Relaxed structures: Ir2Co2PtAl5

In Ir2Co2PtAl5, one Al atom in 15 (next to 6 Al, 3 Co, 4 Ir and 1 Pt) was replaced by Si, Ga or Pb. All runs used one cell of 30 atoms, in which the atoms and the lattice relaxed.

Ir2Co2PtAl5 (P-1), relaxed in r2SCAN:
{"group": "P-1", "cell": {"a": 4.059, "b": 5.138, "c": 6.874, "alpha": 71.08, "beta": 72.86, "gamma": 89.98}, "sites": [["Al", "1d", 0.5, 0, 0], ["Al", "2i", 0.0989, 0.3865, 0.8023], ["Al", "2i", 0.2984, 0.1934, 0.403], ["Co", "2i", 0.0987, 0.8957, 0.8028], ["Ir", "2i", 0.2989, 0.7078, 0.4021], ["Pt", "1e", 0.5, 0.5, 0]]}

Ir2Co2PtAl5 (P-1), relaxed in PBEsol:
{"group": "P-1", "cell": {"a": 4.042, "b": 5.134, "c": 6.896, "alpha": 70.69, "beta": 72.98, "gamma": 90.0}, "sites": [["Al", "1d", 0.5, 0, 0], ["Al", "2i", 0.0985, 0.3861, 0.8029], ["Al", "2i", 0.2985, 0.1932, 0.4028], ["Co", "2i", 0.099, 0.8952, 0.8022], ["Ir", "2i", 0.299, 0.7071, 0.402], ["Pt", "1e", 0.5, 0.5, 0]]}

Ir2Co2PtAl5 (P-1), relaxed in HSE06:
{"group": "P-1", "cell": {"a": 4.054, "b": 5.12, "c": 6.846, "alpha": 71.22, "beta": 72.83, "gamma": 89.97}, "sites": [["Al", "1d", 0.5, 0, 0], ["Al", "2i", 0.0989, 0.386, 0.8023], ["Al", "2i", 0.2979, 0.1917, 0.4042], ["Co", "2i", 0.0996, 0.8942, 0.8011], ["Ir", "2i", 0.3, 0.7068, 0.3999], ["Pt", "1e", 0.5, 0.5, 0]]}

Si substituting for Al (next to 6 Al, 3 Co, 4 Ir and 1 Pt) in Ir2Co2PtAl5 (P-1), 1 in 15, relaxed in r2SCAN:
30
Lattice="1.6686 -4.0173 -4.8662 -6.6573 2.0051 0.2413 1.6753 8.0352 -4.8644" pbc="T T T"
Co 1.801 4.017 -9.172
Ir -1.083 4.028 -8.219
Al -2.649 5.99 -7.707
Pt 2.495 2.016 -7.295
Al 0.984 -0.016 -6.689
Al 0.995 4.047 -6.687
Ir -0.528 2.016 -6.175
Ir -0.606 6.067 -6.155
Al -1.982 0.001 -5.661
Al -1.992 4.011 -5.669
Si -1.958 8.038 -5.631
Co -3.503 2.005 -5.195
Co -3.459 6.066 -5.199
Al 1.667 -2.026 -4.891
Al 1.673 2.025 -4.875
Al 1.636 6.028 -4.878
Co 0.183 -0.007 -4.304
Co 0.176 4.023 -4.302
Al -1.302 -1.982 -3.766
Al -1.34 2 -3.806
Al -1.335 6.003 -3.783
Ir -2.814 -0.01 -3.293
Ir -2.796 4.012 -3.301
Al -4.312 2.022 -2.827
Al -4.305 6.042 -2.801
Pt -5.729 -0.012 -2.19
Pt -5.809 4.017 -2.2
Al -0.639 -0.017 -1.839
Ir -2.248 1.957 -1.29
Co -5.102 1.962 -0.349

Si substituting for Al (next to 6 Al, 3 Co, 4 Ir and 1 Pt) in Ir2Co2PtAl5 (P-1), 1 in 15, relaxed in PBEsol:
30
Lattice="1.6789 -4.0062 -4.8568 -6.666 2.0007 0.2511 1.6838 8.014 -4.8564" pbc="T T T"
Co 1.805 4.007 -9.151
Ir -1.074 4.018 -8.19
Al -2.645 5.974 -7.69
Pt 2.511 2.01 -7.282
Al 0.999 -0.016 -6.671
Al 1.011 4.037 -6.67
Ir -0.515 2.011 -6.164
Ir -0.593 6.05 -6.145
Al -1.986 4 -5.65
Al -1.978 0.002 -5.641
Si -1.956 8.016 -5.614
Co -3.493 2.001 -5.179
Co -3.442 6.055 -5.187
Al 1.674 -2.02 -4.882
Al 1.684 2.021 -4.866
Al 1.647 6.011 -4.87
Co 0.183 -0.006 -4.293
Co 0.178 4.012 -4.29
Al -1.297 -1.974 -3.756
Al -1.336 1.995 -3.796
Al -1.328 5.986 -3.774
Ir -2.82 -0.009 -3.275
Ir -2.799 4.002 -3.284
Al -4.32 2.018 -2.818
Al -4.31 6.027 -2.791
Pt -5.736 -0.011 -2.177
Pt -5.814 4.008 -2.186
Al -0.634 -0.015 -1.83
Ir -2.247 1.954 -1.289
Co -5.095 1.954 -0.345

Si substituting for Al (next to 6 Al, 3 Co, 4 Ir and 1 Pt) in Ir2Co2PtAl5 (P-1), 1 in 15, relaxed in HSE06:
30
Lattice="1.6557 -4.0133 -4.8505 -6.6283 2.0014 0.2343 1.6658 8.0285 -4.8485" pbc="T T T"
Co 1.758 4.012 -9.129
Ir -1.107 4.022 -8.192
Al -2.645 5.989 -7.699
Pt 2.487 2.015 -7.276
Al 0.976 -0.013 -6.663
Al 0.982 4.044 -6.664
Ir -0.518 2.013 -6.166
Ir -0.603 6.063 -6.14
Al -1.974 0 -5.641
Al -1.984 4.005 -5.646
Si -1.946 8.036 -5.611
Co -3.48 2.003 -5.187
Co -3.439 6.056 -5.193
Al 1.66 -2.025 -4.871
Al 1.662 2.024 -4.86
Al 1.624 6.025 -4.866
Co 0.16 -0.007 -4.28
Co 0.158 4.02 -4.285
Al -1.304 -1.984 -3.764
Al -1.34 2 -3.807
Al -1.336 5.997 -3.779
Ir -2.808 -0.01 -3.283
Ir -2.799 4.008 -3.288
Al -4.295 2.018 -2.827
Al -4.293 6.03 -2.797
Pt -5.705 -0.013 -2.187
Pt -5.793 4.009 -2.196
Al -0.636 -0.021 -1.821
Ir -2.216 1.956 -1.296
Co -5.051 1.959 -0.367

Ga substituting for Al (next to 6 Al, 3 Co, 4 Ir and 1 Pt) in Ir2Co2PtAl5 (P-1), 1 in 15, relaxed in r2SCAN:
30
Lattice="1.6236 -4.0503 -4.883 -6.5964 2.0233 0.2003 1.6268 8.0996 -4.8811" pbc="T T T"
Co 1.784 4.048 -9.218
Ir -1.176 4.048 -8.209
Al -2.672 6.072 -7.724
Pt 2.434 2.026 -7.321
Al 0.947 -0.004 -6.728
Al 0.943 4.051 -6.729
Ir -0.555 2.023 -6.223
Ir -0.553 6.073 -6.223
Al -1.998 -0.004 -5.708
Al -2 4.051 -5.709
Ga -2.006 8.1 -5.699
Co -3.501 2.024 -5.234
Co -3.507 6.078 -5.229
Al 1.613 6.073 -4.878
Al -4.966 -0.004 -4.684
Al -4.969 4.051 -4.683
Co 0.16 0 -4.334
Co 0.155 4.048 -4.329
Al -1.344 -2.023 -3.852
Al -1.345 2.025 -3.855
Al -1.346 6.07 -3.848
Ir -2.784 -0.002 -3.343
Ir -2.791 4.05 -3.339
Al -4.291 2.024 -2.843
Al -4.294 6.074 -2.831
Pt 0.8 -2.026 -2.451
Pt -5.777 4.048 -2.243
Al -0.666 0.001 -1.853
Ir -2.171 2.026 -1.345
Co -5.127 2.018 -0.35

Ga substituting for Al (next to 6 Al, 3 Co, 4 Ir and 1 Pt) in Ir2Co2PtAl5 (P-1), 1 in 15, relaxed in PBEsol:
30
Lattice="1.6409 -4.035 -4.8718 -6.6145 2.0171 0.216 1.642 8.0711 -4.8724" pbc="T T T"
Co 1.804 4.036 -9.196
Ir -1.161 4.036 -8.178
Al -2.664 6.052 -7.697
Pt 2.459 2.02 -7.306
Al 0.97 -0.002 -6.709
Al 0.966 4.038 -6.71
Ir -0.538 2.017 -6.207
Ir -0.537 6.053 -6.209
Al -1.991 -0.002 -5.684
Al -1.993 4.038 -5.686
Ga -2 8.072 -5.677
Co -3.493 2.019 -5.212
Co -3.497 6.06 -5.209
Al 1.629 6.052 -4.87
Al -4.968 -0.002 -4.658
Al -4.971 4.038 -4.658
Co 0.166 0.001 -4.32
Co 0.161 4.034 -4.315
Al -1.336 -2.015 -3.838
Al -1.338 2.019 -3.842
Al -1.339 6.049 -3.836
Ir -2.787 -0.002 -3.321
Ir -2.793 4.036 -3.318
Al -4.3 2.018 -2.826
Al -4.303 6.053 -2.814
Pt 0.81 -2.019 -2.445
Pt -5.788 4.034 -2.222
Al -0.66 0.001 -1.844
Ir -2.173 2.019 -1.341
Co -5.133 2.01 -0.339

Ga substituting for Al (next to 6 Al, 3 Co, 4 Ir and 1 Pt) in Ir2Co2PtAl5 (P-1), 1 in 15, relaxed in HSE06:
30
Lattice="1.6063 -4.0497 -4.8706 -6.5622 2.0215 0.189 1.6118 8.0968 -4.8666" pbc="T T T"
Co 1.75 4.045 -9.185
Ir -1.203 4.046 -8.185
Al -2.67 6.071 -7.712
Pt 2.409 2.024 -7.302
Al 0.932 -0.003 -6.71
Al 0.926 4.048 -6.712
Ir -0.546 2.021 -6.217
Ir -0.542 6.067 -6.217
Al -1.991 -0.006 -5.691
Al -1.995 4.049 -5.691
Ga -1.999 8.097 -5.683
Co -3.478 2.022 -5.234
Co -3.49 6.07 -5.228
Al 1.599 6.071 -4.864
Al -4.947 -0.006 -4.681
Al -4.952 4.048 -4.681
Co 0.14 0 -4.318
Co 0.133 4.046 -4.312
Al -1.349 -2.025 -3.858
Al -1.348 2.024 -3.859
Al -1.351 6.068 -3.852
Ir -2.788 -0.003 -3.336
Ir -2.797 4.048 -3.33
Al -4.272 2.022 -2.845
Al -4.277 6.07 -2.832
Pt 0.788 -2.026 -2.444
Pt -5.75 4.045 -2.247
Al -0.667 -0.001 -1.846
Ir -2.14 2.027 -1.354
Co -5.091 2.022 -0.363

Pb substituting for Al (next to 6 Al, 3 Co, 4 Ir and 1 Pt) in Ir2Co2PtAl5 (P-1), 1 in 15, relaxed in r2SCAN:
30
Lattice="1.7065 -4.0453 -4.9174 -6.7628 2.0188 0.2598 1.7148 8.0948 -4.918" pbc="T T T"
Co 1.993 4.048 -9.283
Ir -1.195 4.028 -8.147
Al -2.664 6.069 -7.754
Pt 2.413 6.062 -7.413
Pt -4.187 4.046 -7.103
Al 1.055 0.021 -6.769
Al 1.015 4.004 -6.778
Ir -0.444 6.019 -6.25
Ir -0.519 2.015 -6.228
Al -1.981 -0.013 -5.758
Al -1.998 4.055 -5.699
Pb -2.042 8.098 -5.731
Co -3.532 2.027 -5.23
Co -3.63 6.033 -5.187
Al 1.703 2.02 -4.91
Al 1.675 6.05 -4.887
Al -5.029 0.022 -4.631
Co 0.216 0.008 -4.36
Co 0.213 4.036 -4.341
Al -1.364 -1.998 -3.867
Al -1.316 2.045 -3.867
Al -1.315 6.029 -3.813
Ir -2.746 0.016 -3.409
Ir -2.813 4.051 -3.341
Al -4.364 2.048 -2.862
Al -4.381 6.042 -2.78
Pt -5.897 4.04 -2.193
Al -0.662 0.021 -1.869
Ir -2.128 2.081 -1.357
Co -5.341 2.047 -0.278

Pb substituting for Al (next to 6 Al, 3 Co, 4 Ir and 1 Pt) in Ir2Co2PtAl5 (P-1), 1 in 15, relaxed in PBEsol:
30
Lattice="1.7154 -4.0338 -4.9081 -6.7666 2.0146 0.2689 1.7208 8.0715 -4.9094" pbc="T T T"
Co 2.004 4.035 -9.267
Ir -1.189 4.016 -8.118
Al -2.658 6.056 -7.732
Pt 2.425 6.045 -7.403
Pt -4.173 4.036 -7.081
Al 1.071 0.023 -6.753
Al 1.033 3.992 -6.764
Ir -0.507 2.009 -6.218
Ir -0.43 6.003 -6.242
Al -1.978 -0.01 -5.738
Al -1.991 4.045 -5.677
Pb -2.037 8.073 -5.708
Co -3.522 2.022 -5.212
Co -3.616 6.017 -5.169
Al 1.71 2.012 -4.901
Al 1.688 6.032 -4.882
Al -5.028 0.025 -4.615
Co 0.214 0.009 -4.349
Co 0.217 4.025 -4.332
Al -1.361 -1.992 -3.86
Al -1.312 2.039 -3.859
Al -1.307 6.013 -3.806
Ir -2.753 0.018 -3.389
Ir -2.815 4.041 -3.324
Al -4.37 2.041 -2.848
Al -4.386 6.024 -2.768
Pt -5.902 4.029 -2.178
Al -0.66 0.021 -1.861
Ir -2.13 2.076 -1.356
Co -5.335 2.043 -0.271

Pb substituting for Al (next to 6 Al, 3 Co, 4 Ir and 1 Pt) in Ir2Co2PtAl5 (P-1), 1 in 15, relaxed in HSE06:
30
Lattice="1.6929 -4.0402 -4.9026 -6.7323 2.0141 0.2526 1.7057 8.0871 -4.9037" pbc="T T T"
Co 1.968 4.045 -9.246
Ir -1.211 4.028 -8.133
Al -2.662 6.065 -7.732
Pt 2.403 6.055 -7.379
Pt -4.187 4.04 -7.087
Al 0.998 4.004 -6.759
Al 1.042 0.023 -6.749
Ir -0.514 2.014 -6.217
Ir -0.434 6.02 -6.241
Al -1.967 -0.021 -5.738
Al -1.995 4.057 -5.684
Pb -2.028 8.094 -5.719
Co -3.514 2.024 -5.223
Co -3.612 6.023 -5.182
Al 1.69 2.028 -4.897
Al 1.659 6.04 -4.867
Al -5.003 0.015 -4.618
Co 0.212 0.006 -4.346
Co 0.185 4.035 -4.32
Al -1.353 -1.998 -3.868
Al -1.317 2.042 -3.869
Al -1.328 6.022 -3.815
Ir -2.736 0.011 -3.399
Ir -2.823 4.045 -3.329
Al -4.341 2.037 -2.858
Al -4.366 6.04 -2.779
Pt -5.865 4.034 -2.196
Al -0.653 0.018 -1.862
Ir -2.087 2.07 -1.365
Co -5.315 2.043 -0.28
